Relaxed structures: Ta3Mo

One point defect at a time was put into Ta3Mo: Mo vacancy; Ta-on-Mo antisite; Ta vacancy (site 3 of 3). The perfect cell has 32 atoms. Its lattice was held, and the atoms relaxed.

Ta3Mo (P-1), relaxed in r2SCAN:
{"group": "P-1", "cell": {"a": 3.259, "b": 4.59, "c": 9.7, "alpha": 103.69, "beta": 99.67, "gamma": 90.0}, "sites": [["Mo", "2i", 0.1909, 0.9406, 0.3812], ["Ta", "2i", 0.0602, 0.3101, 0.12], ["Ta", "2i", 0.3129, 0.5631, 0.6261], ["Ta", "2i", 0.4322, 0.1824, 0.8647]]}

Ta3Mo (P-1), relaxed in PBEsol:
{"group": "P-1", "cell": {"a": 3.232, "b": 4.573, "c": 9.62, "alpha": 103.75, "beta": 99.67, "gamma": 90.0}, "sites": [["Mo", "2i", 0.1903, 0.9406, 0.381], ["Ta", "2i", 0.0603, 0.3107, 0.1211], ["Ta", "2i", 0.3129, 0.5628, 0.6257], ["Ta", "2i", 0.4328, 0.1828, 0.8656]]}

A neutral Mo vacancy in Ta3Mo (P-1), 32-atom cell, relaxed in r2SCAN:
31
Lattice="6.5171 4.5905 0 6.5171 -4.5905 0 -1.6293 -2.2952 -9.2825" pbc="T T T"
Ta 1.642 -3.458 -8.166
Ta 4.883 -3.429 -8.189
Ta 8.146 -3.432 -8.169
Ta 4.88 1.133 -8.134
Ta 0.009 -1.147 -8.028
Ta 3.243 -1.149 -8.022
Ta 6.524 -1.149 -8
Ta 9.774 -1.146 -8.026
Ta 3.26 -3.441 -5.805
Ta 6.517 -3.441 -5.827
Ta 3.257 1.148 -5.789
Ta 6.521 1.138 -5.806
Mo 1.628 -1.148 -5.729
Mo 4.875 -1.148 -5.701
Mo 8.161 -1.148 -5.712
Mo 11.408 -1.15 -5.727
Mo 3.24 -1.151 -3.55
Mo 9.795 -1.143 -3.552
Ta 4.926 -3.386 -3.467
Ta 8.114 -3.382 -3.468
Mo 0 -1.147 -3.54
Ta 4.911 1.092 -3.456
Ta 8.118 1.093 -3.466
Ta 1.653 -1.147 -1.256
Ta 4.941 -1.148 -1.343
Ta 8.093 -1.148 -1.349
Ta 11.378 -1.148 -1.262
Ta 6.517 -3.483 -1.087
Ta 3.256 1.148 -1.138
Ta 9.777 1.147 -1.139
Ta 6.516 1.193 -1.081

A neutral Mo vacancy in Ta3Mo (P-1), 32-atom cell, relaxed in PBEsol:
31
Lattice="6.4647 4.5726 0 6.4647 -4.5726 0 -1.6162 -2.2863 -9.2032" pbc="T T T"
Ta 1.629 -3.443 -8.085
Ta 4.842 -3.418 -8.101
Ta 8.08 -3.418 -8.087
Ta 4.841 1.131 -8.056
Ta 0.008 -1.14 -7.969
Ta 3.221 -1.147 -7.964
Ta 9.691 -1.139 -7.967
Ta 6.471 -1.146 -7.949
Ta 6.462 -3.424 -5.769
Ta 6.469 1.129 -5.754
Ta 3.234 -3.427 -5.747
Mo 1.616 -1.143 -5.68
Mo 4.837 -1.145 -5.661
Mo 8.091 -1.145 -5.671
Mo 11.315 -1.144 -5.678
Ta 3.229 1.143 -5.737
Mo 0 -1.143 -3.509
Mo 3.209 -1.145 -3.516
Mo 9.721 -1.14 -3.517
Ta 4.883 -3.372 -3.438
Ta 8.053 -3.372 -3.444
Ta 4.869 1.09 -3.432
Ta 8.056 1.089 -3.444
Ta 4.898 -1.142 -1.314
Ta 8.035 -1.144 -1.313
Ta 1.641 -1.143 -1.241
Ta 11.287 -1.143 -1.248
Ta 6.466 -3.467 -1.09
Ta 3.23 1.143 -1.135
Ta 9.698 1.143 -1.139
Ta 6.465 1.185 -1.09

A neutral Ta-on-Mo antisite in Ta3Mo (P-1), 32-atom cell, relaxed in r2SCAN:
32
Lattice="6.5171 4.5905 0 6.5171 -4.5905 0 -1.6293 -2.2952 -9.2825" pbc="T T T"
Ta 1.618 -3.438 -8.158
Ta 4.892 -3.448 -8.169
Ta 8.15 -3.449 -8.159
Ta 4.893 1.153 -8.167
Ta -0.001 -1.147 -8.02
Ta 3.266 -1.148 -8.029
Ta 6.516 -1.148 -8.04
Ta 9.774 -1.147 -8.028
Ta 3.261 -3.442 -5.818
Ta 6.516 -3.43 -5.8
Mo 4.875 -1.149 -5.772
Mo 8.161 -1.149 -5.772
Ta 3.261 1.148 -5.818
Ta 6.516 1.135 -5.803
Mo 1.626 -1.147 -5.746
Mo 11.41 -1.145 -5.748
Ta 6.516 -1.149 -3.575
Ta 4.862 -3.482 -3.466
Ta 8.17 -3.482 -3.468
Mo -0.001 -1.146 -3.534
Mo 3.27 -1.147 -3.534
Mo 9.762 -1.149 -3.534
Ta 4.865 1.187 -3.468
Ta 8.17 1.186 -3.469
Ta 1.621 -1.15 -1.246
Ta 4.86 -1.148 -1.235
Ta 8.171 -1.146 -1.235
Ta 11.414 -1.148 -1.248
Ta 6.52 -3.424 -1.127
Ta 3.255 1.149 -1.098
Ta 6.515 1.13 -1.133
Ta 9.776 1.147 -1.103

A neutral Ta-on-Mo antisite in Ta3Mo (P-1), 32-atom cell, relaxed in PBEsol:
32
Lattice="6.4647 4.5726 0 6.4647 -4.5726 0 -1.6162 -2.2863 -9.2032" pbc="T T T"
Ta 1.607 -3.426 -8.08
Ta 4.853 -3.434 -8.088
Ta 8.083 -3.435 -8.08
Ta 4.852 1.147 -8.089
Ta -0.002 -1.143 -7.961
Ta 3.237 -1.144 -7.968
Ta 6.463 -1.143 -7.976
Ta 9.696 -1.143 -7.966
Ta 3.234 -3.429 -5.763
Ta 3.234 1.143 -5.764
Ta 6.463 1.133 -5.752
Ta 6.464 -3.42 -5.75
Mo 1.613 -1.144 -5.701
Mo 4.836 -1.144 -5.722
Mo 8.095 -1.144 -5.722
Mo 11.318 -1.142 -5.702
Mo -0.001 -1.141 -3.503
Mo 3.242 -1.142 -3.503
Ta 6.464 -1.144 -3.535
Mo 9.686 -1.144 -3.504
Ta 4.827 -3.465 -3.441
Ta 8.101 -3.465 -3.443
Ta 4.829 1.18 -3.443
Ta 8.102 1.179 -3.443
Ta 1.61 -1.145 -1.23
Ta 4.826 -1.143 -1.216
Ta 8.102 -1.142 -1.216
Ta 11.32 -1.143 -1.23
Ta 6.467 -3.413 -1.124
Ta 3.229 1.144 -1.103
Ta 6.463 1.129 -1.129
Ta 9.697 1.143 -1.105

A neutral Ta vacancy (site 3 of 3) in Ta3Mo (P-1), 32-atom cell, relaxed in r2SCAN (doubtful: the result may have an error that comes from the set-up or the analysis):
31
Lattice="6.5171 4.5905 0 6.5171 -4.5905 0 -1.6293 -2.2952 -9.2825" pbc="T T T"
Ta 4.967 -3.592 -8.178
Ta 8.06 -3.59 -8.184
Ta 1.553 -3.305 -8.187
Ta 4.976 1.296 -8.177
Ta 6.516 -1.15 -8.067
Ta 9.658 -1.152 -8
Ta 3.377 -1.146 -8.007
Ta 6.514 -3.458 -5.79
Ta 3.259 -3.443 -5.843
Mo 1.622 -1.144 -5.77
Mo 4.903 -1.148 -5.766
Mo 8.128 -1.148 -5.774
Ta 3.265 1.148 -5.832
Ta 6.51 1.169 -5.801
Mo 11.408 -1.148 -5.748
Mo 6.507 -1.156 -3.554
Ta 4.897 -3.452 -3.453
Ta 8.152 -3.451 -3.467
Mo 9.787 -1.157 -3.543
Mo -0.009 -1.135 -3.541
Mo 3.266 -1.138 -3.544
Ta 4.865 1.156 -3.456
Ta 8.154 1.158 -3.502
Ta 1.624 -1.202 -1.312
Ta 8.152 -1.093 -1.317
Ta 4.884 -1.148 -1.216
Ta 11.41 -1.149 -1.206
Ta 6.494 1.142 -1.132
Ta 9.8 1.148 -1.117
Ta 6.603 -3.435 -1.003
Ta 3.174 1.145 -0.998

A neutral Ta vacancy (site 3 of 3) in Ta3Mo (P-1), 32-atom cell, relaxed in PBEsol (doubtful: the result may have an error that comes from the set-up or the analysis):
31
Lattice="6.4647 4.5726 0 6.4647 -4.5726 0 -1.6162 -2.2863 -9.2032" pbc="T T T"
Ta 4.915 -3.562 -8.095
Ta 8.009 -3.559 -8.104
Ta 1.55 -3.306 -8.106
Ta 4.923 1.276 -8.094
Ta 6.463 -1.144 -7.995
Ta 3.334 -1.141 -7.949
Ta 9.597 -1.147 -7.945
Ta 3.233 -3.43 -5.785
Ta 3.237 1.142 -5.776
Ta 6.463 -3.443 -5.741
Mo 1.608 -1.141 -5.724
Mo 4.859 -1.145 -5.721
Mo 8.067 -1.145 -5.727
Mo 11.318 -1.143 -5.704
Ta 6.458 1.161 -5.749
Mo 6.455 -1.153 -3.517
Mo 9.71 -1.152 -3.511
Mo -0.009 -1.131 -3.511
Mo 3.239 -1.134 -3.512
Ta 8.088 1.151 -3.475
Ta 4.858 -3.436 -3.432
Ta 8.086 -3.438 -3.442
Ta 4.826 1.15 -3.434
Ta 1.612 -1.194 -1.286
Ta 8.085 -1.091 -1.29
Ta 4.846 -1.143 -1.205
Ta 11.319 -1.144 -1.197
Ta 6.439 1.139 -1.128
Ta 9.724 1.144 -1.112
Ta 6.545 -3.422 -1.012
Ta 3.153 1.141 -1.002
